Relaxed structures: Ta3Sn

One point defect at a time was put into Ta3Sn: Sn vacancy; Ta-on-Sn antisite; Ta vacancy. The perfect cell has 32 atoms. Its lattice was held, and the atoms relaxed.

A neutral Sn vacancy in Ta3Sn (Pm-3n), 32-atom cell, relaxed in LDA (VASP):
{"group": "Im-3", "cell": {"a": 10.456}, "sites": [["Sn", "6b", 0, 0, 0.5], ["Sn", "8c", 0.25, 0.25, 0.25], ["Ta", "24g", 0, 0.1249, 0.2417], ["Ta", "24g", 0, 0.3746, 0.2513]]}

A neutral Ta-on-Sn antisite in Ta3Sn (Pm-3n), 32-atom cell, relaxed in LDA (VASP):
{"group": "Im-3", "cell": {"a": 10.456}, "sites": [["Sn", "6b", 0, 0, 0.5], ["Sn", "8c", 0.25, 0.25, 0.25], ["Ta", "2a", 0, 0, 0], ["Ta", "24g", 0, 0.1241, 0.2471], ["Ta", "24g", 0, 0.376, 0.2485]]}

A neutral Ta vacancy in Ta3Sn (Pm-3n), 32-atom cell, relaxed in LDA (VASP):
{"group": "I-4m2", "cell": {"a": 10.456, "c": 10.456}, "sites": [["Sn", "8i", 0, 0.2462, 0.379], ["Sn", "8i", 0, 0.248, 0.8764], ["Ta", "2a", 0, 0, 0], ["Ta", "2c", 0, 0.5, 0.25], ["Ta", "2d", 0, 0.5, 0.75], ["Ta", "4e", 0, 0, 0.2562], ["Ta", "4f", 0, 0.5, 0.002], ["Ta", "16j", 0.1249, 0.2508, 0.1257], ["Ta", "16j", 0.1263, 0.2545, 0.6294]]}
